Relaxed structures: VN2F4

In VN2F4, every V atom was replaced by Nb or Ta. Each began in the structure of VN2F4, and the atoms and the lattice relaxed within its symmetry.

VN2F4 (P-1), spin-polarized, relaxed in vdW-DF2 (VASP):
{"group": "P-1", "cell": {"a": 3.124, "b": 4.682, "c": 7.467, "alpha": 87.63, "beta": 89.76, "gamma": 89.89}, "sites": [["F", "2i", 0.0006, 0.3074, 0.8531], ["F", "2i", 0.4983, 0.1539, 0.1309], ["N", "2i", 0.4972, 0.6184, 0.4919], ["V", "1a", 0, 0, 0]]}

VN2F4 (P-1), spin-polarized, relaxed in r2SCAN+D3(BJ) (our DFT code):
{"group": "P-1", "cell": {"a": 3.039, "b": 4.669, "c": 7.553, "alpha": 84.36, "beta": 89.89, "gamma": 89.93}, "sites": [["F", "2i", 0.0001, 0.3157, 0.8594], ["F", "2i", 0.4992, 0.1376, 0.1279], ["N", "2i", 0.4985, 0.6176, 0.4929], ["V", "1a", 0, 0, 0]]}

VN2F4 (P-1), spin-polarized, relaxed in HSE06+D3(BJ) (our DFT code):
{"group": "P-1", "cell": {"a": 3.04, "b": 4.767, "c": 7.638, "alpha": 86.78, "beta": 89.91, "gamma": 89.85}, "sites": [["F", "2i", 0.0007, 0.704, 0.1389], ["F", "2i", 0.499, 0.1437, 0.1246], ["N", "2i", 0.4999, 0.6142, 0.4993], ["V", "1a", 0, 0, 0]]}

VN2F4 (P-1), spin-polarized, relaxed in LDA (SIESTA):
{"group": "P-1", "cell": {"a": 2.983, "b": 4.306, "c": 6.877, "alpha": 84.95, "beta": 89.06, "gamma": 89.65}, "sites": [["F", "2i", 0.0033, 0.3359, 0.8433], ["F", "2i", 0.4935, 0.1534, 0.1386], ["N", "2i", 0.4767, 0.63, 0.4875], ["V", "1a", 0, 0, 0]]}

NbN2F4 (P-1), unstable to distortion according to a learned potential, relaxed in r2SCAN+D3(BJ) (our DFT code):
{"group": "P-1", "cell": {"a": 3.419, "b": 4.519, "c": 7.555, "alpha": 84.24, "beta": 88.98, "gamma": 89.7}, "sites": [["F", "2i", 0.0041, 0.3518, 0.8469], ["F", "2i", 0.4942, 0.1331, 0.1235], ["N", "2i", 0.4722, 0.6196, 0.4894], ["Nb", "1a", 0, 0, 0]]}

NbN2F4 (P-1), unstable to distortion according to a learned potential, relaxed in HSE06+D3(BJ) (our DFT code):
{"group": "P-1", "cell": {"a": 3.41, "b": 4.632, "c": 7.608, "alpha": 88.13, "beta": 89.26, "gamma": 89.75}, "sites": [["F", "2i", 0.0025, 0.3221, 0.848], ["F", "2i", 0.4957, 0.1453, 0.1197], ["N", "2i", 0.4894, 0.6173, 0.4958], ["Nb", "1a", 0, 0, 0]]}

TaN2F4 (P-1), relaxed in vdW-DF2 (VASP) (doubtful: the cell's symmetry or starting geometry may have kept it from a lower structure):
{"group": "P-1", "cell": {"a": 3.498, "b": 4.674, "c": 7.423, "alpha": 87.99, "beta": 88.04, "gamma": 89.1}, "sites": [["F", "2i", 0.0049, 0.3303, 0.8402], ["F", "2i", 0.4877, 0.1506, 0.1275], ["N", "2i", 0.4663, 0.6165, 0.4959], ["Ta", "1a", 0, 0, 0]]}

TaN2F4 (P-1), held on the lattice of VN2F4, relaxed in rVV10 (our DFT code):
{"group": "P-1", "cell": {"a": 3.081, "b": 4.664, "c": 7.468, "alpha": 93.63, "beta": 90.01, "gamma": 90.01}, "sites": [["F", "2i", 0.0001, 0.342, 0.1496], ["F", "2i", 0.5, 0.1613, 0.8399], ["N", "2i", 0.5, 0.6171, 0.516], ["Ta", "1a", 0, 0, 0]]}
